Relaxed structures: Ta2O5

The amount of Ir in Ta2O5 was varied, by putting it in place of one Ta atom in cells of 28 and 14 atoms. In each cell the atoms and the lattice relaxed.

Ta2O5 (C2/c), relaxed in r2SCAN+D3(BJ):
{"group": "C2/c", "cell": {"a": 12.792, "b": 4.85, "c": 5.517, "beta": 104.15}, "sites": [["O", "4e", 0, 0.0995, 0.25], ["O", "8f", 0.1093, 0.4436, 0.9712], ["O", "8f", 0.2051, 0.0716, 0.6276], ["Ta", "8f", 0.1399, 0.246, 0.2639]]}

Ta2O5 (C2/c), relaxed in HISS:
{"group": "C2/c", "cell": {"a": 12.774, "b": 4.848, "c": 5.512, "beta": 103.69}, "sites": [["O", "4e", 0, 0.107, 0.25], ["O", "8f", 0.1112, 0.4454, 0.9771], ["O", "8f", 0.2047, 0.0698, 0.6259], ["Ta", "8f", 0.1404, 0.248, 0.2682]]}

Ir substituting for Ta in Ta2O5 (C2/c), 12.5% Ir, spin-polarized, relaxed in r2SCAN:
28
Lattice="6.4148 -2.4271 0.0737 -1.3146 4.8298 5.3281 -1.3073 -4.8582 5.3556" pbc="T T T"
O 6.077 -2.93 1.362
Ta 1.428 -1.171 1.446
O 3.292 -2.077 2.032
O 0.79 -2.671 2.557
O 4.277 0.274 2.849
O 1.757 -0.303 3.38
Ta 3.763 -1.284 3.932
O -0.928 0.503 3.989
Ta 0.803 -3.632 4.127
Ir 0.895 1.176 4.238
O 2.656 -2.787 4.689
O 2.648 2.05 4.672
O 0.13 -2.173 5.24
O 0.146 2.647 5.207
O 3.651 -5.142 5.54
O 3.657 -0.29 5.503
O 1.141 -4.513 6.059
O 1.143 0.315 6.068
Ta 2.989 -3.619 6.629
Ta 2.983 1.174 6.612
O 4.75 -2.917 6.754
Ta 0.06 -1.298 6.872
O 1.984 -2.09 7.371
O -0.57 -2.737 7.923
O 3.011 0.259 8.207
O 0.493 -0.365 8.725
Ta 2.364 -1.249 9.287
O -2.289 0.473 9.334

Ir substituting for Ta in Ta2O5 (C2/c), 12.5% Ir, spin-polarized, relaxed in PBEsol:
28
Lattice="6.4066 -2.4242 0.0775 -1.3068 4.8319 5.321 -1.3061 -4.862 5.3484" pbc="T T T"
O 6.064 -2.924 1.368
Ta 1.427 -1.161 1.461
O 3.284 -2.077 2.025
O 0.789 -2.666 2.563
O 4.275 0.268 2.834
O 1.764 -0.307 3.377
Ta 3.749 -1.282 3.92
O -0.92 0.519 3.992
Ta 0.802 -3.64 4.13
Ir 0.895 1.181 4.247
O 2.654 -2.79 4.679
O 2.646 2.05 4.659
O 0.132 -2.185 5.244
O 0.153 2.646 5.216
O 3.648 -5.138 5.524
O 3.65 -0.277 5.487
O 1.145 -4.513 6.052
O 1.142 0.31 6.061
Ta 2.987 -3.617 6.609
Ta 2.98 1.183 6.6
O 4.748 -2.914 6.75
Ta 0.066 -1.295 6.873
O 1.986 -2.088 7.357
O -0.553 -2.734 7.935
O 3.011 0.251 8.188
O 0.503 -0.366 8.717
Ta 2.365 -1.258 9.268
O -2.279 0.465 9.32

Ir substituting for Ta in Ta2O5 (C2/c), 12.5% Ir, spin-polarized, relaxed in r2SCAN+D3(BJ):
28
Lattice="6.3998 -2.4165 0.0566 -1.3244 4.812 5.3096 -1.3193 -4.8394 5.3356" pbc="T T T"
O 6.058 -2.899 1.34
Ta 1.418 -1.163 1.429
O 3.275 -2.063 2.013
O 0.773 -2.67 2.522
O 4.267 0.284 2.846
O 1.748 -0.31 3.362
Ta 3.742 -1.278 3.913
O -0.936 0.488 3.971
Ta 0.786 -3.62 4.098
Ir 0.879 1.17 4.212
O 2.63 2.04 4.646
O 2.634 -2.78 4.661
O 0.108 -2.155 5.195
O 0.127 2.644 5.166
O 3.635 -5.129 5.527
O 3.64 -0.295 5.491
O 1.125 -4.489 6.03
O 1.125 0.318 6.04
Ta 2.968 -3.602 6.6
Ta 2.963 1.173 6.586
O 4.723 -2.886 6.712
Ta 0.041 -1.292 6.833
O 1.959 -2.075 7.333
O -0.594 -2.736 7.873
O 2.991 0.269 8.186
O 0.472 -0.368 8.688
Ta 2.336 -1.245 9.25
O -2.307 0.454 9.301

Ir substituting for Ta in Ta2O5 (C2/c), 12.5% Ir, spin-polarized, relaxed in HSE06:
28
Lattice="6.4097 -2.4319 0.092 -1.2999 4.8357 5.3358 -1.2895 -4.8634 5.3636" pbc="T T T"
O 6.078 -2.966 1.376
Ta 1.434 -1.185 1.455
O 3.298 -2.088 2.054
O 0.807 -2.656 2.596
O 4.266 0.26 2.844
O 1.749 -0.278 3.391
Ta 3.782 -1.288 3.942
O -0.909 0.524 3.995
Ta 0.817 -3.628 4.154
Ir 0.914 1.18 4.254
O 2.671 -2.785 4.714
O 2.654 2.055 4.692
O 0.175 2.636 5.24
O 0.154 -2.189 5.283
O 3.654 -5.141 5.538
O 3.661 -0.286 5.5
O 1.156 -4.528 6.071
O 1.157 0.313 6.071
Ta 3.001 -3.631 6.642
Ta 2.993 1.165 6.619
O 4.762 -2.947 6.783
Ta 0.081 -1.301 6.904
O 2.005 -2.101 7.4
O -0.538 -2.722 7.97
O 3.023 0.249 8.207
O 0.517 -0.353 8.739
Ta 2.385 -1.245 9.301
O -2.261 0.5 9.345

Ir substituting for Ta in Ta2O5 (C2/c), 12.5% Ir, spin-polarized, relaxed in HISS:
28
Lattice="6.3862 -2.4154 0.0807 -1.3026 4.8072 5.311 -1.2954 -4.8345 5.3375" pbc="T T T"
O 6.054 -2.938 1.358
Ta 1.424 -1.181 1.45
O 3.281 -2.07 2.042
O 0.796 -2.653 2.565
O 4.248 0.273 2.837
O 1.737 -0.277 3.367
Ta 3.761 -1.271 3.916
O -0.912 0.521 3.97
Ta 0.799 -3.606 4.13
Ir 0.9 1.175 4.225
O 2.65 -2.768 4.688
O 2.633 2.04 4.668
O 0.14 -2.165 5.239
O 0.17 2.622 5.202
O 3.632 -5.121 5.519
O 3.639 -0.293 5.485
O 1.142 -4.498 6.032
O 1.141 0.315 6.032
Ta 2.984 -3.612 6.6
Ta 2.98 1.158 6.583
O 4.735 -2.92 6.736
Ta 0.071 -1.291 6.863
O 1.983 -2.084 7.361
O -0.55 -2.71 7.919
O 3.001 0.259 8.177
O 0.503 -0.354 8.691
Ta 2.362 -1.236 9.25
O -2.269 0.487 9.3

Ir substituting for Ta in Ta2O5 (C2/c), 25% Ir, spin-polarized, relaxed in r2SCAN:
14
Lattice="-0.0052 4.8171 -0.0216 1.2863 0.0225 -5.3221 -6.4081 -2.401 -0.0848" pbc="T T T"
O -0.169 2.147 -5.242
O -2.682 2.767 -4.701
Ta -0.837 3.633 -4.157
O 0.926 4.364 -4.06
Ta -3.76 1.2 -3.901
O -1.829 0.377 -3.392
O -4.366 -0.241 -2.834
O -0.817 2.723 -2.554
O -3.344 2.129 -2.056
O -6.03 -1.885 -1.45
Ta -1.344 1.163 -1.508
Ir -4.215 -1.197 -1.18
O -2.45 -0.354 -0.753
O -4.973 0.242 -0.211

Ir substituting for Ta in Ta2O5 (C2/c), 25% Ir, spin-polarized, relaxed in PBEsol (doubtful):
14
Lattice="0.0117 4.8295 -0.0147 1.2835 0.0195 -5.3023 -6.4095 -2.4298 -0.0896" pbc="T T T"
O -0.171 2.155 -5.232
O -2.681 2.75 -4.694
Ta -0.821 3.641 -4.153
O 0.927 4.376 -4.029
Ta -3.745 1.196 -3.88
O -1.824 0.371 -3.388
O -4.33 -0.253 -2.793
O -0.813 2.708 -2.557
O -3.332 2.113 -2.056
Ta -1.344 1.151 -1.511
O -6.019 -1.908 -1.437
Ir -4.214 -1.215 -1.167
O -2.454 -0.357 -0.763
O -4.98 0.207 -0.188

Ir substituting for Ta in Ta2O5 (C2/c), 25% Ir, spin-polarized, relaxed in r2SCAN+D3(BJ):
14
Lattice="-0.0039 4.7979 -0.0206 1.2959 0.0217 -5.3043 -6.3945 -2.3931 -0.07" pbc="T T T"
O -0.149 2.13 -5.202
O -2.663 2.759 -4.675
Ta -0.819 3.62 -4.13
O 0.935 4.366 -4.048
Ta -3.744 1.194 -3.885
O -1.82 0.381 -3.376
O -4.356 -0.252 -2.831
O -0.802 2.723 -2.52
O -3.326 2.11 -2.037
Ta -1.339 1.156 -1.492
O -6.014 -1.893 -1.434
Ir -4.206 -1.197 -1.172
O -2.445 -0.356 -0.745
O -4.969 0.246 -0.217

Ir substituting for Ta in Ta2O5 (C2/c), 25% Ir, spin-polarized, relaxed in HSE06:
14
Lattice="-0.011 4.8206 -0.0229 1.2627 0.0222 -5.3254 -6.4041 -2.3951 -0.1123" pbc="T T T"
O -0.206 2.154 -5.277
O -2.71 2.771 -4.726
Ta -0.866 3.63 -4.186
O 0.903 4.335 -4.07
Ta -3.778 1.195 -3.913
O -1.842 0.376 -3.395
O -4.376 -0.212 -2.828
O -0.849 2.719 -2.586
O -3.377 2.168 -2.075
O -6.025 -1.86 -1.481
Ta -1.332 1.164 -1.529
Ir -4.206 -1.188 -1.191
O -2.451 -0.346 -0.757
O -4.953 0.23 -0.209

Ir substituting for Ta in Ta2O5 (C2/c), 25% Ir, spin-polarized, relaxed in HISS:
14
Lattice="-0.0075 4.7899 -0.0218 1.2655 0.022 -5.3019 -6.3793 -2.3845 -0.1026" pbc="T T T"
O -0.194 2.126 -5.234
O -2.689 2.754 -4.706
Ta -0.845 3.6 -4.162
O 0.911 4.314 -4.056
Ta -3.754 1.183 -3.888
O -1.831 0.375 -3.372
O -4.355 -0.223 -2.82
O -0.839 2.712 -2.555
O -3.358 2.149 -2.061
O -5.999 -1.854 -1.471
Ta -1.327 1.159 -1.518
Ir -4.193 -1.183 -1.184
O -2.446 -0.348 -0.746
O -4.93 0.227 -0.212
